Relaxed structures: SnSi2O6

Biaxial strain was applied to SnSi2O6 in the (010) plane. Positive strain is tensile. Indices refer to the conventional cell of the ordered crystal (C2). The atoms and the rest of the lattice relaxed, so that the only stress is the imposed one.

SnSi2O6 (C2), -2.4% biaxial strain in the (010) plane, relaxed in PBE (GPAW):
{"group": "C2", "cell": {"a": 9.131, "b": 5.002, "c": 5.623, "beta": 90.65}, "sites": [["O", "4c", 0.0651, 0.313, 0.7445], ["O", "4c", 0.1528, 0.7761, 0.1272], ["O", "4c", 0.224, 0.9109, 0.5758], ["Si", "4c", 0.2283, 0.2278, 0.6552], ["Sn", "2a", 0, 0.5444, 0]]}

SnSi2O6 (C2), -1.2% biaxial strain in the (010) plane, relaxed in PBE (GPAW):
{"group": "C2", "cell": {"a": 9.243, "b": 4.98, "c": 5.692, "beta": 90.65}, "sites": [["O", "4c", 0.0698, 0.3135, 0.7488], ["O", "4c", 0.1497, 0.7745, 0.1318], ["O", "4c", 0.2251, 0.9118, 0.5742], ["Si", "4c", 0.2304, 0.2289, 0.656], ["Sn", "2a", 0, 0.5425, 0]]}

SnSi2O6 (C2), +1.2% biaxial strain in the (010) plane, relaxed in PBE (GPAW):
{"group": "C2", "cell": {"a": 9.468, "b": 4.945, "c": 5.831, "beta": 90.65}, "sites": [["O", "4c", 0.0799, 0.3139, 0.7594], ["O", "4c", 0.143, 0.7701, 0.1418], ["O", "4c", 0.227, 0.9153, 0.57], ["Si", "4c", 0.2348, 0.2316, 0.6576], ["Sn", "2a", 0, 0.5383, 0]]}

SnSi2O6 (C2), +2.4% biaxial strain in the (010) plane, relaxed in PBE (GPAW):
{"group": "C2", "cell": {"a": 9.58, "b": 4.933, "c": 5.9, "beta": 90.65}, "sites": [["O", "4c", 0.0853, 0.3138, 0.7657], ["O", "4c", 0.139, 0.7673, 0.1476], ["O", "4c", 0.2277, 0.918, 0.5673], ["Si", "4c", 0.2371, 0.2331, 0.6583], ["Sn", "2a", 0, 0.5357, 0]]}

SnSi2O6 (C2), +2.4% biaxial strain in the (010) plane, other dimensions held, relaxed in PBE (GPAW):
{"group": "C2", "cell": {"a": 9.58, "b": 4.96, "c": 5.9, "beta": 90.65}, "sites": [["O", "4c", 0.0855, 0.3132, 0.7663], ["O", "4c", 0.1388, 0.7651, 0.1477], ["O", "4c", 0.2275, 0.9209, 0.5653], ["Si", "4c", 0.2372, 0.2335, 0.6582], ["Sn", "2a", 0, 0.5344, 0]]}
